Orthorhombic Be3ZnO4 from first principles

The starting structure is that of BeO (P4_2/mnm), with 1/4 of the Be replaced by Zn in one ordered arrangement.

Method
We optimised the atoms and lattice with plane-wave PBEsol in VASP, keeping the symmetry. For comparison we relaxed it with the machine-learned potential SevenNet-0.

Properties
Property | PBEsol | SevenNet-0
Band gap (eV) | 3.53 | n/a
Formation energy (eV/atom) | −2.384 | −2.351
Volume per atom (Å³) | 8.41 | 8.61
Mean static permittivity | 8.2 | n/a
Bulk modulus (GPa) | 178 | 167
Harmonic-mean electron mass (m_e) | 0.463 | n/a
Harmonic-mean hole mass (m_e) | 1.32 | n/a
Mean electronic permittivity | 3.36 | n/a
Shear modulus (GPa) | 81 | 79
Highest TO phonon at Γ (cm⁻¹) | 900 | 865

In PBEsol the gap is direct; the valence edge is mainly O p; the conduction edge is mainly O s and Zn s.

Stability
At 0 K, PBEsol finds no imaginary vibration at the zone centre.

Structure
Orthorhombic, Amm2 (No. 38), with a = 2.781 Å, b = 6.724 Å, c = 7.198 Å
Be 4e (1/2, 0.329, 0.498), 2a (0, 0, 0.681)
O 4d (0, 0.302, 0.021), 2b (1/2, 0, 0.149), 2b (1/2, 0, 0.809)
Zn 2a (0, 0, 0.324)

Be has 4 O at 1.59 to 1.78 Å; Zn has 4 O at 1.87 to 1.95 Å.

Computing times, on virtual CPUs of a shared server
Method | k-points | One run
PBEsol (VASP) | 9×5×5 | 92 s on 1 CPU
SevenNet-0 | n/a | under 1 s on 1 CPU
One run is the wall time to compute the 8-atom cell from scratch, at fixed geometry with those k-points, plus any analysis of its bands, orbitals and charges, which differs between methods.